Relaxed structures: SnGeSi2O8

In SnGeSi2O8, a fraction x of the Ge atoms was replaced by Zr. Every composition used one cell of 24 atoms with 2 of these sites, and the atoms and the lattice relaxed.

Sn2ZrGeSi4O16 (Fmmm), unstable to distortion according to a learned potential, relaxed in r2SCAN (VASP):
{"group": "Fmmm", "cell": {"a": 5.828, "b": 12.615, "c": 12.817}, "sites": [["Ge", "4a", 0, 0, 0], ["O", "8i", 0, 0, 0.143], ["O", "8i", 0, 0, 0.3466], ["O", "16k", 0.25, 0.1626, 0.25], ["O", "16m", 0, 0.2451, 0.4047], ["O", "16o", 0.2336, 0.1075, 0], ["Si", "8c", 0, 0.25, 0.25], ["Si", "8e", 0.25, 0.25, 0], ["Sn", "8d", 0.25, 0, 0.25], ["Zr", "4b", 0, 0, 0.5]]}

SnZrSi2O8 (Pmmm), relaxed in PBEsol (VASP):
{"group": "Pmmm", "cell": {"a": 2.953, "b": 6.414, "c": 6.57}, "sites": [["O", "2m", 0, 0.277, 0], ["O", "2n", 0, 0.1741, 0.5], ["O", "2s", 0.5, 0, 0.1896], ["O", "2t", 0.5, 0.5, 0.3031], ["Si", "1a", 0, 0, 0], ["Si", "1d", 0.5, 0, 0.5], ["Sn", "1g", 0, 0.5, 0.5], ["Zr", "1f", 0.5, 0.5, 0]]}

SnZrSi2O8 (Pmmm), relaxed in r2SCAN (VASP):
{"group": "Pmmm", "cell": {"a": 2.952, "b": 6.402, "c": 6.561}, "sites": [["O", "2m", 0, 0.2756, 0], ["O", "2n", 0, 0.1743, 0.5], ["O", "2s", 0.5, 0, 0.19], ["O", "2t", 0.5, 0.5, 0.3039], ["Si", "1a", 0, 0, 0], ["Si", "1d", 0.5, 0, 0.5], ["Sn", "1g", 0, 0.5, 0.5], ["Zr", "1f", 0.5, 0.5, 0]]}
